HfZrBr3Cl5 (P1)

HfZrBr3Cl5 was derived from HfZrCl8 (P2; itself made from HfCl4 by substitution) by replacing 37.5% of the Cl by Br in an ordered pattern.

Structure relaxed by PBE+D3(BJ) in the program VASP. Also run on that structure: the hybrid HSE06@PBE (GPAW). Relaxed separately: the machine-learned potential PET-MAD-S 1.6+D3(BJ).

Computing times, on virtual CPUs of a shared server
Method | k-points | One run
PBE+D3(BJ) (VASP) | 4×3×4 | not given
r2SCAN (GPAW) | 4×3×4 | 13 min on 8 CPUs
HSE06@PBE (GPAW) | 2×2×2 | 97 s on 2 CPUs
PET-MAD-S 1.6+D3(BJ) | n/a | under 1 s on 1 CPU
One run is the wall time to compute the 10-atom cell from scratch, at fixed geometry with those k-points, plus any analysis of its bands, orbitals and charges, which differs between methods.

The formation energy's elemental references include the Br2 molecule.

The crystal is triclinic (P1). Its primitive cell in POSCAR format:
HfZrBr3Cl5
1.0
6.2937 -0.0227 -0.0086
-0.0272 7.6117 -0.0652
-2.0503 -0.0454 6.1532
Cl Br Zr Hf
5 3 1 1
Direct
0.2554 0.6021 0.2844
0.7487 0.6131 0.7207
0.2236 0.8642 0.7421
0.7329 0.1457 0.7515
0.7603 0.3929 0.2796
0.7593 0.8604 0.2301
0.263 0.1287 0.2373
0.2493 0.3927 0.751
0.5073 0.3393 0.5041
0.0002 0.6609 0.4991

Hf has 2 Br at 2.47 to 2.79 and 4 Cl at 2.31 to 2.64 Å; Zr has 2 Br at 2.47 to 2.65 and 4 Cl at 2.33 to 2.69 Å.

Method | Band gap (eV) | Formation energy (eV/atom) | Volume per atom (Å³) | Bulk modulus (GPa)
PBE+D3(BJ) | 3.09 | −1.821 | 29.46 | n/a
HSE06@PBE | 4.57 | n/a | n/a | n/a
PET-MAD-S 1.6+D3(BJ) | n/a | −2.032 | 29.36 | 12

In PBE+D3(BJ) the gap is direct; the valence edge is mainly Br p and Cl p; the conduction edge is mainly Zr d.

At 0 K, PET-MAD-S 1.6+D3(BJ) finds no imaginary vibration in a supercell of 80 atoms.